Relaxed structures: TaCo2

In TaCo2, one Co atom in 16 was replaced by Fe, Ni or Pt. All runs used one cell of 24 atoms, in which the atoms and the lattice relaxed.

Fe substituting for Co in TaCo2 (Fd-3m), 1 in 16, spin-polarized, relaxed in PBEsol (VASP):
{"group": "R-3m", "cell": {"a": 9.405, "c": 11.482}, "sites": [["Co", "9e", 0, 0.5, 0], ["Co", "18g", 0, 0.2498, 0.5], ["Co", "18h", 0.0836, 0.1672, 0.1653], ["Fe", "3a", 0, 0, 0], ["Ta", "6c", 0, 0, 0.3749], ["Ta", "18h", 0.0021, 0.501, 0.3747]]}

Ni substituting for Co in TaCo2 (Fd-3m), 1 in 16, spin-polarized, relaxed in PBEsol (VASP):
{"group": "R-3m", "cell": {"a": 9.399, "c": 11.482}, "sites": [["Co", "9e", 0, 0.5, 0], ["Co", "18g", 0, 0.2502, 0.5], ["Co", "18h", 0.0834, 0.1668, 0.1675], ["Ni", "3a", 0, 0, 0], ["Ta", "6c", 0, 0, 0.3753], ["Ta", "18h", 0.0006, 0.5003, 0.3748]]}

Pt substituting for Co in TaCo2 (Fd-3m), 1 in 16, spin-polarized, relaxed in PBEsol (VASP):
{"group": "R-3m", "cell": {"a": 9.423, "c": 11.654}, "sites": [["Co", "9d", 0, 0.5, 0.5], ["Co", "18f", 0, 0.2503, 0], ["Co", "18h", 0.0837, 0.1675, 0.6739], ["Pt", "3b", 0, 0, 0.5], ["Ta", "6c", 0, 0, 0.1223], ["Ta", "18h", 0.0052, 0.5026, 0.876]]}
